Computed properties of Ag8In2Sn (C2/m)

The starting structure is a calculated one from the Alexandria database (agm003515218).

r2SCAN: meta-GGA DFT (our DFT code), gave the structure
PBEsol: plane-wave DFT (our DFT code), relaxed for itself
PET-MAD-S 1.6: machine-learned potential, relaxed for itself
r2SCAN+D3(BJ): meta-GGA DFT (our DFT code), relaxed for itself

Computing times, on virtual CPUs of a shared AMD EPYC server
Method | k-points | One run
r2SCAN (our DFT code) | 9×9×6 | 2.2 min on 2 CPUs
r2SCAN (VASP) | 9×9×6 | not given
PBEsol (our DFT code) | 9×9×6 | 78 s on 2 CPUs
MGGAC (VASP) | 9×9×6 | not given
r2SCAN+D3(BJ) (our DFT code) | 9×9×6 | 82 s on 2 CPUs
HSE06 (our DFT code) | 9×9×6 | 81 s on 16 CPUs
PET-MAD-S 1.6 | n/a | under 1 s on 1 CPU
One run is the wall time to compute the 11-atom cell from scratch, at fixed geometry with those k-points, plus any analysis of its bands, orbitals and charges, which differs between methods.

The density of states is a broadened average over interpolated bands, and can be 20% or more from the value at the Fermi level itself.

Formation energy (eV/atom): r2SCAN gives −0.007, PBEsol gives −0.043, PET-MAD-S 1.6 gives −0.005, r2SCAN+D3(BJ) gives −0.015
Volume per atom (Å³): r2SCAN gives 18.70, PBEsol gives 18.07, PET-MAD-S 1.6 gives 18.83, r2SCAN+D3(BJ) gives 18.25
Bulk modulus (GPa): PBEsol gives 100, PET-MAD-S 1.6 gives 72
Density of states within 0.4 eV of E_F (states/eV per atom): r2SCAN gives 0.27, PBEsol gives 0.27, r2SCAN+D3(BJ) gives 0.26
Shear modulus (GPa): PBEsol gives 26, PET-MAD-S 1.6 gives 16
Debye temperature from elasticity (K): PBEsol gives 203, PET-MAD-S 1.6 gives 164
Highest phonon at Γ (cm⁻¹): PBEsol gives 147, PET-MAD-S 1.6 gives 137

It has no band gap in r2SCAN. It has none in HSE06 either.

At 0 K, PBEsol finds no imaginary vibration at the zone centre.

{"space_group": "C2/m (No. 12)", "abc_angstrom": [15.152, 4.229, 6.668], "angles": [90, 105.66, 90], "sites": [["Ag", "4i", 0.0894, 0, 0.4541], ["Ag", "4i", 0.8195, 0, 0.0872], ["Ag", "4i", 0.6392, 0, 0.1876], ["Ag", "4i", 0.4566, 0, 0.2754], ["In", "4i", 0.2785, 0, 0.3537], ["Sn", "2a", 0, 0, 0]]}